Relaxed structures: Co2PtAl

Films of Co2PtAl with (110) faces were cut to different thicknesses. Each has the bulk's composition, and bare surfaces. Indices refer to the conventional cell of the ordered crystal (Pmmm). On the tetragonal axes of the simpler crystal in which Al and Pt aren't told apart, (110) is of the type {101}. The in-plane lattice was held at the bulk's, and all atoms relaxed.

The (110) surface of Co2PtAl (Pmmm), 4.3 Å film, spin-polarized, relaxed in PBEsol (VASP):
8
Lattice="5.131 0 0 0 4.4697 0 0 0 15.1359" pbc="T T F"
Al 2.566 0.614 6.302
Pt 0 0.631 6.454
Co 1.356 2.827 6.632
Co 3.775 2.827 6.632
Co 1.356 1.381 8.503
Co 3.775 1.381 8.503
Pt 0 3.577 8.682
Al 2.566 3.595 8.834

The (110) surface of Co2PtAl (Pmmm), 6.4 Å film, spin-polarized, relaxed in PBEsol (VASP):
12
Lattice="5.131 0 0 0 4.4697 0 0 0 17.2717" pbc="T T F"
Al 2.566 0.595 6.298
Pt 0 0.61 6.509
Co 1.354 2.801 6.59
Co 3.777 2.801 6.59
Co 1.363 1.316 8.636
Co 3.768 1.316 8.636
Pt 0 3.551 8.636
Al 2.566 3.551 8.636
Co 1.354 4.301 10.682
Co 3.777 4.301 10.682
Pt 0 2.021 10.763
Al 2.566 2.037 10.974

The (110) surface of Co2PtAl (Pmmm), 8.5 Å film, spin-polarized, relaxed in PBEsol (VASP):
16
Lattice="5.131 0 0 0 4.4697 0 0 0 19.4076" pbc="T T F"
Al 2.566 0.614 6.287
Pt 0 0.606 6.483
Co 1.347 2.822 6.607
Co 3.784 2.822 6.607
Co 1.357 1.353 8.557
Co 3.774 1.353 8.557
Pt 0 3.595 8.69
Al 2.566 3.612 8.655
Pt 0 1.929 10.718
Al 2.566 1.912 10.752
Co 1.357 4.172 10.851
Co 3.774 4.172 10.851
Co 1.347 2.703 12.801
Co 3.784 2.703 12.801
Pt 0 0.449 12.924
Al 2.566 0.44 13.12
